Hf2Ge3SiN8 (R3m)

This crystal was derived from Sn2Ge3SiN8 (R3m; itself made from Ge3N4 by substitution) by replacing Sn by Hf.

Method
Our DFT code relaxed the cell in PBE, with our DFT code's soft PAW datasets, plane waves to 420 eV, Gaussian smearing of 0.02 eV. That geometry also served for the hybrid HSE06 (our DFT code). A copy was also relaxed with the machine-learned potential SevenNet-l3i5+D3(BJ).

Computing times, on virtual CPUs of a shared Intel Xeon (Granite Rapids) server
Method | k-points | One run
PBE (our DFT code) | 5×5×5 | 84 s on 1 CPU
HSE06 (our DFT code) | 3×3×3 | 4.3 min on 1 CPU
SevenNet-l3i5+D3(BJ) | n/a | 1.1 s on 1 CPU
One run is the wall time to compute the 14-atom cell from scratch, at fixed geometry with those k-points, plus any analysis of its bands, orbitals and charges, which differs between methods.

A static permittivity above about 25 can be sensitive to the pseudopotential for Hf. Programs then differ by 10 to 40%, and two that agree can share an error.

Structure
The crystal is trigonal (R3m). Its primitive cell in fractional coordinates:
a, b, c = 6.262, 6.262, 6.262 Å; α, β, γ = 57.1°, 57.1°, 57.1°
N 0.9025 0.9025 0.9025
N 0.3745 0.903 0.3745
N 0.3745 0.3745 0.903
N 0.903 0.3745 0.3745
N 0.8737 0.8737 0.3836
N 0.3836 0.8737 0.8737
N 0.356 0.356 0.356
N 0.8737 0.3836 0.8737
Si 0.7254 0.7254 0.7254
Ge 0.1258 0.1258 0.6153
Ge 0.6153 0.1258 0.1258
Ge 0.1258 0.6153 0.1258
Hf 0.1216 0.1216 0.1216
Hf 0.4947 0.4947 0.4947

Stability
At 0 K, PBE finds it unstable, with imaginary vibration at the zone centre (down to 32i cm⁻¹).

Properties
Property | PBE | HSE06 | SevenNet-l3i5+D3(BJ)
Band gap (eV) | 1.61 | 2.66 | n/a
Formation energy (eV/atom) | −0.433 | n/a | −0.671
Volume per atom (Å³) | 11.57 | n/a | 11.04
Mean static permittivity | 31.4 | n/a | n/a
Bulk modulus (GPa) | 155 | n/a | 194

In PBE the gap is direct; the valence edge is mainly N p. In VASP, PBE gives a formation energy of −0.487 eV/atom.